Crystal record: Lu2NSeF (C2/m)

Lu2NSeF was modelled from La2NSeF (C2/m) by replacing La by Lu.

How was it computed?
r2SCAN: meta-GGA DFT (our DFT code), gave the structure
HSE06: hybrid DFT (our DFT code), at the r2SCAN geometry
PBEsol: plane-wave DFT (our DFT code), relaxed for itself
PET-MAD-S 1.6: machine-learned potential, relaxed for itself

Computing times, on virtual CPUs of a shared AMD EPYC server
Method | k-points | One run
r2SCAN (our DFT code) | 6×6×6 | 2 min on 1 CPU
PBEsol (our DFT code) | 6×6×6 | 67 s on 1 CPU
mTASK (VASP) | 6×6×6 | not given
r2SCAN+SOC (our DFT code) | 6×6×6 | 2.1 min on 4 CPUs
HSE06 (our DFT code) | 3×3×3 | 89 s on 1 CPU
HSE12 (our DFT code) | 3×3×3 | 1.7 min on 1 CPU
PET-MAD-S 1.6 | n/a | under 1 s on 1 CPU
One run is the wall time to compute the 10-atom cell from scratch, at fixed geometry with those k-points, plus any analysis of its bands, orbitals and charges, which differs between methods.

Where are the atoms?
The crystal is monoclinic (C2/m). Its primitive cell in extended XYZ format, in Å:
10
Lattice="0 -3.7437 0 -6.2583 1.8718 -0.0593 -0.9289 1.8718 -7.4193" pbc="T T T"
N -5.772 0 -1.415
N -1.415 0 -6.064
F -3.916 -1.872 -0.553
F -3.271 1.872 -6.926
Se -5.153 0 -4.758
Se -2.034 0 -2.721
Lu -1.803 -1.872 -4.989
Lu -5.384 1.872 -2.49
Lu -1.525 -1.872 -0.569
Lu -5.663 1.872 -6.909

What is known of its stability?
At 0 K, r2SCAN finds no imaginary vibration at the zone centre.

What does the calculation predict?
Band gap (eV): r2SCAN gives 2.34, HSE06 gives 2.82, PBEsol gives 1.78
Formation energy (eV/atom): r2SCAN gives −2.613, PBEsol gives −2.357, PET-MAD-S 1.6 gives −2.618
Volume per atom (Å³): r2SCAN gives 17.36, PBEsol gives 17.01, PET-MAD-S 1.6 gives 17.41
Mean static permittivity: r2SCAN gives 16.8, PBEsol gives 17.7
Bulk modulus (GPa): PBEsol gives 81, PET-MAD-S 1.6 gives 79
Harmonic-mean electron mass (m_e): PBEsol gives 0.361

In r2SCAN the gap is indirect; the valence edge is mainly Se p.